Relaxed structures: PtCoCu6

Biaxial strain was applied to PtCoCu6 in the (001) plane. Positive strain is tensile. The atoms and the rest of the lattice relaxed, so that the only stress is the imposed one.

PtCoCu6 (P4/mmm), spin-polarized, relaxed in PBEsol (VASP):
{"group": "P4/mmm", "cell": {"a": 3.635, "c": 7.123}, "sites": [["Co", "1b", 0, 0, 0.5], ["Cu", "1c", 0.5, 0.5, 0], ["Cu", "1d", 0.5, 0.5, 0.5], ["Cu", "4i", 0, 0.5, 0.2604], ["Pt", "1a", 0, 0, 0]]}

PtCoCu6 (P4/mmm), +0.8% biaxial strain in the (001) plane, spin-polarized, relaxed in PBEsol (VASP):
{"group": "P4/mmm", "cell": {"a": 3.664, "c": 7.034}, "sites": [["Co", "1b", 0, 0, 0.5], ["Cu", "1c", 0.5, 0.5, 0], ["Cu", "1d", 0.5, 0.5, 0.5], ["Cu", "4i", 0, 0.5, 0.2606], ["Pt", "1a", 0, 0, 0]]}

PtCoCu6 (P4/mmm), +1.6% biaxial strain in the (001) plane, spin-polarized, relaxed in PBEsol (VASP):
{"group": "P4/mmm", "cell": {"a": 3.693, "c": 6.944}, "sites": [["Co", "1b", 0, 0, 0.5], ["Cu", "1c", 0.5, 0.5, 0], ["Cu", "1d", 0.5, 0.5, 0.5], ["Cu", "4i", 0, 0.5, 0.261], ["Pt", "1a", 0, 0, 0]]}

PtCoCu6 (P4/mmm), +2.4% biaxial strain in the (001) plane, spin-polarized, relaxed in PBEsol (VASP):
{"group": "P4/mmm", "cell": {"a": 3.722, "c": 6.849}, "sites": [["Co", "1b", 0, 0, 0.5], ["Cu", "1c", 0.5, 0.5, 0], ["Cu", "1d", 0.5, 0.5, 0.5], ["Cu", "4i", 0, 0.5, 0.2614], ["Pt", "1a", 0, 0, 0]]}

PtCoCu6 (P4/mmm), +2.4% biaxial strain in the (001) plane, other dimensions held, spin-polarized, relaxed in PBEsol (VASP):
{"group": "P4/mmm", "cell": {"a": 3.722, "c": 7.123}, "sites": [["Co", "1b", 0, 0, 0.5], ["Cu", "1c", 0.5, 0.5, 0], ["Cu", "1d", 0.5, 0.5, 0.5], ["Cu", "4i", 0, 0.5, 0.26], ["Pt", "1a", 0, 0, 0]]}
